Relaxed structures: V6Mn4CoPd

In V6Mn4CoPd, every V atom was replaced by Ti, Nb, Mo or Ta. Each began in the structure of V6Mn4CoPd, and the atoms and the lattice relaxed within its symmetry.

V6Mn4CoPd (I4/mmm), spin-polarized, relaxed in r2SCAN (doubtful):
{"group": "I4/mmm", "cell": {"a": 4.222, "c": 18.206}, "sites": [["Co", "2a", 0, 0, 0], ["Mn", "4e", 0, 0, 0.1684], ["Mn", "4e", 0, 0, 0.3317], ["Pd", "2b", 0, 0, 0.5], ["V", "4d", 0, 0.5, 0.25], ["V", "8g", 0, 0.5, 0.0864]]}

Ti6Mn4CoPd (I4/mmm), relaxed in PBEsol:
{"group": "I4/mmm", "cell": {"a": 4.192, "c": 17.859}, "sites": [["Co", "2a", 0, 0, 0], ["Mn", "4e", 0, 0, 0.1658], ["Mn", "4e", 0, 0, 0.3338], ["Pd", "2b", 0, 0, 0.5], ["Ti", "4d", 0, 0.5, 0.25], ["Ti", "8g", 0, 0.5, 0.0898]]}

Nb6Mn4CoPd (I4/mmm), spin-polarized, relaxed in PBEsol:
{"group": "I4/mmm", "cell": {"a": 4.211, "c": 19.401}, "sites": [["Co", "2a", 0, 0, 0], ["Mn", "4e", 0, 0, 0.171], ["Mn", "4e", 0, 0, 0.328], ["Nb", "4d", 0, 0.5, 0.25], ["Nb", "8g", 0, 0.5, 0.0919], ["Pd", "2b", 0, 0, 0.5]]}

Mo6Mn4CoPd (I4/mmm), unstable to distortion according to a learned potential, relaxed in PBEsol:
{"group": "I4/mmm", "cell": {"a": 3.975, "c": 20.148}, "sites": [["Co", "2a", 0, 0, 0], ["Mn", "4e", 0, 0, 0.178], ["Mn", "4e", 0, 0, 0.3231], ["Mo", "4d", 0, 0.5, 0.25], ["Mo", "8g", 0, 0.5, 0.0928], ["Pd", "2b", 0, 0, 0.5]]}

Ta6Mn4CoPd (I4/mmm), spin-polarized, relaxed in PBEsol:
{"group": "I4/mmm", "cell": {"a": 4.251, "c": 19.029}, "sites": [["Co", "2a", 0, 0, 0], ["Mn", "4e", 0, 0, 0.1692], ["Mn", "4e", 0, 0, 0.3294], ["Pd", "2b", 0, 0, 0.5], ["Ta", "4d", 0, 0.5, 0.25], ["Ta", "8g", 0, 0.5, 0.0904]]}

Mo6Mn4CoPd (I4/mmm), held on the lattice of V6Mn4CoPd, spin-polarized, relaxed in r2SCAN (doubtful):
{"group": "I4/mmm", "cell": {"a": 4.223, "c": 18.202}, "sites": [["Co", "2a", 0, 0, 0], ["Mn", "4e", 0, 0, 0.1686], ["Mn", "4e", 0, 0, 0.3291], ["Mo", "4d", 0, 0.5, 0.25], ["Mo", "8g", 0, 0.5, 0.0884], ["Pd", "2b", 0, 0, 0.5]]}

Mo6Mn4CoPd (I4/mmm), held on the lattice of V6Mn4CoPd, spin-polarized, relaxed in PBEsol:
{"group": "I4/mmm", "cell": {"a": 3.963, "c": 18.213}, "sites": [["Co", "2a", 0, 0, 0], ["Mn", "4e", 0, 0, 0.1753], ["Mn", "4e", 0, 0, 0.3246], ["Mo", "4d", 0, 0.5, 0.25], ["Mo", "8g", 0, 0.5, 0.0905], ["Pd", "2b", 0, 0, 0.5]]}
